Crystal record: Mg2YNi9 (R-3m)

The starting structure is that of Mg2LaNi9 (R-3m), with La replaced by Y.

VASP relaxed the atoms and the lattice in PBE, with PBE PAW potentials (Mg, Ni_pv, Y_sv), a 520 eV cutoff, Gaussian smearing of 0.1 eV and 6×6×6 k-points along the computed cell's own vectors. The spins are collinear and spin–orbit coupling is left out, so no moment has an orbital part. An atom's moment is the part within a sphere round it, so the atoms' moments needn't add up to the cell's. In a test, a search of spin orders like the one below ended with antiparallel spins for three in four known antiferromagnets, and with parallel ones for seven in eight ferromagnets.

Computing times, on virtual CPUs of a shared Intel Xeon server
Method | k-points | Work | Runs | Total CPU time
PBE (VASP) | 6×6×6 | 1 cell of 24 atoms, relaxed | 8 | 18 h
A total includes any relaxation, mostly from another method's geometry, and further runs for band edges, spin states, other properties or references, whose cells and meshes can differ.

The PBE formation energy is against the pure elements, each relaxed by the same method, and has no fitted corrections. In a test on known compounds, such values lay typically 0.05 eV per atom from measured enthalpies, and over 0.18 in one case of ten. It doesn't show whether the crystal is stable against other compounds.

The crystal is trigonal (R-3m). Its 24-atom cell in fractional coordinates:
a, b, c = 4.842, 4.842, 15.937 Å; α, β, γ = 90°, 81.26°, 120°
Mg 0.1438 0.0719 0.7842
Mg 0.8562 0.4281 0.7158
Mg 0.1438 0.5719 0.2842
Mg 0.8562 0.9281 0.2158
Ni 0.4142 0.9591 0.6267
Ni 0.9182 0.9591 0.6267
Ni 0.4142 0.4551 0.6267
Ni 0.5858 0.5409 0.8733
Ni 0.0818 0.5409 0.8733
Ni 0.6664 0.8332 0.5003
Ni 0.5858 0.0449 0.8733
Ni 0.5 0.75 0.75
Ni 0.3336 0.6668 0.9997
Ni 0.4142 0.4591 0.1267
Ni 0.9182 0.4591 0.1267
Ni 0.4142 0.9551 0.1267
Ni 0.5858 0.0409 0.3733
Ni 0.0818 0.0409 0.3733
Ni 0.6664 0.3332 0.0003
Ni 0.5858 0.5449 0.3733
Ni 0.5 0.25 0.25
Ni 0.3336 0.1668 0.4997
Y 0 0 0
Y 0 0.5 0.5

Spin moments in μB, in the same order of atoms:
PBE: 0.00 0.00 0.00 0.00 0.24 0.24 0.24 −0.24 −0.24 0.25 −0.24 0.00 −0.25 −0.24 −0.24 −0.24 0.24 0.24 −0.25 0.24 0.00 0.25 0.04 −0.04

Property | Method and value
Net spin moment of the 24-atom cell | PBE gives 0.00 μB
Formation energy | PBE gives −0.275 eV/atom
Volume | PBE gives 13.27 Å³ per atom

In PBE the state given has antiparallel spins that cancel, and no gap or one of under 0.1 eV. Its spins started with sizes of 1.5 μB on Ni. The cell was doubled to hold this order. The crystal was first relaxed from a start with parallel spins, and two other patterns of signs were then tried at that geometry. The lower lay 2 meV per atom of Ni below the first state, so it was relaxed in its turn and is the one given. The first had no atom with a moment of 0.1 μB or more, with a net moment of 0.00 μB for this cell. So small a difference leaves the true order open. The relaxation kept the symmetry of the atoms and their starting spins. Any distortions of under 0.02 Å were then averaged out.